Relaxed structures: Ti2Rh

Hydrostatic pressure was applied to Ti2Rh. The atoms and the lattice relaxed at each pressure.

Ti2Rh (I4/mmm), relaxed in LDA (VASP):
{"group": "I4/mmm", "cell": {"a": 3.007, "c": 9.58}, "sites": [["Rh", "2a", 0, 0, 0], ["Ti", "4e", 0, 0, 0.3374]]}

Ti2Rh (I4/mmm), relaxed in r2SCAN+SOC (our DFT code):
{"group": "I4/mmm", "cell": {"a": 3.049, "c": 9.811}, "sites": [["Rh", "2a", 0, 0, 0], ["Ti", "4e", 0, 0, 0.3384]]}

Ti2Rh (I4/mmm), at 2.5 GPa, relaxed in r2SCAN (our DFT code):
{"group": "I4/mmm", "cell": {"a": 3.036, "c": 9.755}, "sites": [["Rh", "2a", 0, 0, 0], ["Ti", "4e", 0, 0, 0.3382]]}

Ti2Rh (I4/mmm), at 2.5 GPa, relaxed in PBEsol (GPAW):
{"group": "I4/mmm", "cell": {"a": 3.024, "c": 9.644}, "sites": [["Rh", "2a", 0, 0, 0], ["Ti", "4e", 0, 0, 0.3375]]}

Ti2Rh (I4/mmm), at 2.5 GPa, relaxed in r2SCAN+SOC (our DFT code):
{"group": "I4/mmm", "cell": {"a": 3.037, "c": 9.755}, "sites": [["Rh", "2a", 0, 0, 0], ["Ti", "4e", 0, 0, 0.3382]]}

Ti2Rh (I4/mmm), at 2.5 GPa, relaxed in HSE06 (our DFT code):
{"group": "I4/mmm", "cell": {"a": 3.014, "c": 9.812}, "sites": [["Rh", "2a", 0, 0, 0], ["Ti", "4e", 0, 0, 0.338]]}

Ti2Rh (I4/mmm), at 5 GPa, relaxed in r2SCAN (our DFT code):
{"group": "I4/mmm", "cell": {"a": 3.024, "c": 9.703}, "sites": [["Rh", "2a", 0, 0, 0], ["Ti", "4e", 0, 0, 0.3379]]}

Ti2Rh (I4/mmm), at 5 GPa, relaxed in PBEsol (GPAW):
{"group": "I4/mmm", "cell": {"a": 3.012, "c": 9.596}, "sites": [["Rh", "2a", 0, 0, 0], ["Ti", "4e", 0, 0, 0.3373]]}

Ti2Rh (I4/mmm), at 5 GPa, relaxed in r2SCAN+SOC (our DFT code):
{"group": "I4/mmm", "cell": {"a": 3.024, "c": 9.703}, "sites": [["Rh", "2a", 0, 0, 0], ["Ti", "4e", 0, 0, 0.3379]]}

Ti2Rh (I4/mmm), at 5 GPa, relaxed in HSE06 (our DFT code):
{"group": "I4/mmm", "cell": {"a": 3.003, "c": 9.76}, "sites": [["Rh", "2a", 0, 0, 0], ["Ti", "4e", 0, 0, 0.3379]]}

Ti2Rh (I4/mmm), at 7.5 GPa, relaxed in r2SCAN (our DFT code):
{"group": "I4/mmm", "cell": {"a": 3.013, "c": 9.655}, "sites": [["Rh", "2a", 0, 0, 0], ["Ti", "4e", 0, 0, 0.3377]]}

Ti2Rh (I4/mmm), at 7.5 GPa, relaxed in PBEsol (GPAW):
{"group": "I4/mmm", "cell": {"a": 3.0, "c": 9.549}, "sites": [["Rh", "2a", 0, 0, 0], ["Ti", "4e", 0, 0, 0.3371]]}

Ti2Rh (I4/mmm), at 7.5 GPa, relaxed in r2SCAN+SOC (our DFT code):
{"group": "I4/mmm", "cell": {"a": 3.013, "c": 9.654}, "sites": [["Rh", "2a", 0, 0, 0], ["Ti", "4e", 0, 0, 0.3377]]}

Ti2Rh (I4/mmm), at 7.5 GPa, relaxed in HSE06 (our DFT code):
{"group": "I4/mmm", "cell": {"a": 2.992, "c": 9.711}, "sites": [["Rh", "2a", 0, 0, 0], ["Ti", "4e", 0, 0, 0.3377]]}

Ti2Rh (I4/mmm), at 10 GPa, relaxed in r2SCAN (our DFT code):
{"group": "I4/mmm", "cell": {"a": 3.002, "c": 9.609}, "sites": [["Rh", "2a", 0, 0, 0], ["Ti", "4e", 0, 0, 0.3375]]}

Ti2Rh (I4/mmm), at 10 GPa, relaxed in PBEsol (GPAW):
{"group": "I4/mmm", "cell": {"a": 2.989, "c": 9.505}, "sites": [["Rh", "2a", 0, 0, 0], ["Ti", "4e", 0, 0, 0.3369]]}

Ti2Rh (I4/mmm), at 10 GPa, relaxed in LDA (VASP):
{"group": "I4/mmm", "cell": {"a": 2.964, "c": 9.399}, "sites": [["Rh", "2a", 0, 0, 0], ["Ti", "4e", 0, 0, 0.3365]]}

Ti2Rh (I4/mmm), at 10 GPa, relaxed in r2SCAN+SOC (our DFT code):
{"group": "I4/mmm", "cell": {"a": 3.002, "c": 9.608}, "sites": [["Rh", "2a", 0, 0, 0], ["Ti", "4e", 0, 0, 0.3375]]}

Ti2Rh (I4/mmm), at 10 GPa, relaxed in HSE06 (our DFT code):
{"group": "I4/mmm", "cell": {"a": 2.982, "c": 9.665}, "sites": [["Rh", "2a", 0, 0, 0], ["Ti", "4e", 0, 0, 0.3376]]}
